Relaxed structures: La2PbSnO6

Biaxial strain was applied to La2PbSnO6 in the (0001) plane. Positive strain is tensile. Indices refer to the conventional cell of the ordered crystal (R-3). The atoms and the rest of the lattice relaxed, so that the only stress is the imposed one.

La2PbSnO6 (R-3), -1% biaxial strain in the (0001) plane, relaxed in PBEsol (VASP):
{"group": "R-3", "cell": {"a": 6.091, "c": 14.648}, "sites": [["La", "6c", 0, 0, 0.224], ["O", "18f", 0.0124, 0.7368, 0.0871], ["Pb", "3b", 0, 0, 0.5], ["Sn", "3a", 0, 0, 0]]}

La2PbSnO6 (R-3), +1% biaxial strain in the (0001) plane, relaxed in PBEsol (VASP):
{"group": "R-3", "cell": {"a": 6.214, "c": 14.431}, "sites": [["La", "6c", 0, 0, 0.2237], ["O", "18f", 0.0093, 0.7369, 0.088], ["Pb", "3b", 0, 0, 0.5], ["Sn", "3a", 0, 0, 0]]}

La2PbSnO6 (R-3), +2% biaxial strain in the (0001) plane, relaxed in PBEsol (VASP):
{"group": "R-3", "cell": {"a": 6.276, "c": 14.345}, "sites": [["La", "6c", 0, 0, 0.2233], ["O", "18f", 0.008, 0.7373, 0.0884], ["Pb", "3b", 0, 0, 0.5], ["Sn", "3a", 0, 0, 0]]}

La2PbSnO6 (R-3), +2% biaxial strain in the (0001) plane, other dimensions held, relaxed in PBEsol (VASP):
{"group": "R-3", "cell": {"a": 6.276, "c": 14.532}, "sites": [["La", "6c", 0, 0, 0.2215], ["O", "18f", 0.0069, 0.7373, 0.0884], ["Pb", "3b", 0, 0, 0.5], ["Sn", "3a", 0, 0, 0]]}
